Relaxed structures: HfZr2Pt4Bi4

The Zr and Hf atoms of HfZr2Pt4Bi4 were arranged in different patterns on the sites that they share. All patterns used one cell of 22 atoms with 6 of these sites, and the atoms and the lattice relaxed.

HfZr2Pt4Bi4 (Fmm2), relaxed in r2SCAN (VASP):
{"group": "Fmm2", "cell": {"a": 9.223, "b": 9.224, "c": 12.702}, "sites": [["Bi", "4a", 0, 0, 0.2749], ["Bi", "4a", 0, 0, 0.725], ["Bi", "8b", 0.25, 0.25, 0.5], ["Hf", "4a", 0, 0, 0], ["Pt", "8c", 0, 0.2272, 0.131], ["Pt", "8d", 0.2272, 0, 0.869], ["Zr", "8b", 0.25, 0.25, 0.25]]}

HfZr2Pt4Bi4 (Fmm2), relaxed in PBEsol (VASP):
{"group": "Fmm2", "cell": {"a": 9.163, "b": 9.164, "c": 12.625}, "sites": [["Bi", "4a", 0, 0, 0.2748], ["Bi", "4a", 0, 0, 0.7251], ["Bi", "8b", 0.25, 0.25, 0.5], ["Hf", "4a", 0, 0, 0], ["Pt", "8c", 0, 0.2279, 0.1308], ["Pt", "8d", 0.2279, 0, 0.8692], ["Zr", "8b", 0.25, 0.25, 0.25]]}

HfZr2Pt4Bi4 (C2), relaxed in r2SCAN (VASP):
{"group": "C2", "cell": {"a": 9.232, "b": 12.687, "c": 6.528, "beta": 135.0}, "sites": [["Bi", "2a", 0, 0.2745, 0], ["Bi", "2a", 0, 0.7254, 0], ["Bi", "2b", 0, 0.0007, 0.5], ["Bi", "2b", 0, 0.4993, 0.5], ["Hf", "2b", 0, 0.75, 0.5], ["Pt", "4c", 0.2264, 0.867, 0.4582], ["Pt", "4c", 0.232, 0.133, 0.0057], ["Zr", "2a", 0, 0, 0], ["Zr", "2b", 0, 0.25, 0.5]]}

HfZr2Pt4Bi4 (C2), relaxed in PBEsol (VASP):
{"group": "C2", "cell": {"a": 9.17, "b": 12.615, "c": 6.485, "beta": 134.99}, "sites": [["Bi", "2a", 0, 0.2744, 0], ["Bi", "2a", 0, 0.7255, 0], ["Bi", "2b", 0, 0.5007, 0.5], ["Bi", "2b", 0, 0.9992, 0.5], ["Hf", "2b", 0, 0.25, 0.5], ["Pt", "4c", 0.2271, 0.1326, 0.4589], ["Pt", "4c", 0.232, 0.8674, 0.005], ["Zr", "2a", 0, 0, 0], ["Zr", "2b", 0, 0.7501, 0.5]]}

HfZr2Pt4Bi4 (Aem2), relaxed in PBEsol (VASP):
{"group": "Aem2", "cell": {"a": 9.17, "b": 9.17, "c": 12.614}, "sites": [["Bi", "4a", 0, 0, 0.2512], ["Bi", "4b", 0.5, 0, 0.2489], ["Bi", "4c", 0.2505, 0.25, 0.4756], ["Bi", "4c", 0.2508, 0.25, 0.0245], ["Hf", "4a", 0, 0, 0.0006], ["Pt", "4c", 0.0203, 0.25, 0.8842], ["Pt", "4c", 0.4793, 0.25, 0.8809], ["Pt", "8d", 0.2475, 0.0205, 0.6175], ["Zr", "4b", 0.5, 0, 0.4993], ["Zr", "4c", 0.2491, 0.25, 0.75]]}

HfZr2Pt4Bi4 (Ama2), relaxed in PBEsol (VASP):
{"group": "Ama2", "cell": {"a": 9.168, "b": 9.17, "c": 12.613}, "sites": [["Bi", "4a", 0, 0, 0.25], ["Bi", "4a", 0, 0, 0.75], ["Bi", "4b", 0.25, 0.2496, 0.0245], ["Bi", "4b", 0.25, 0.2502, 0.4756], ["Hf", "4a", 0, 0, 0.5001], ["Pt", "4b", 0.25, 0.0202, 0.6165], ["Pt", "4b", 0.25, 0.4792, 0.6184], ["Pt", "8c", 0.0205, 0.2523, 0.8825], ["Zr", "4a", 0, 0, 0.9998], ["Zr", "4b", 0.25, 0.2497, 0.75]]}
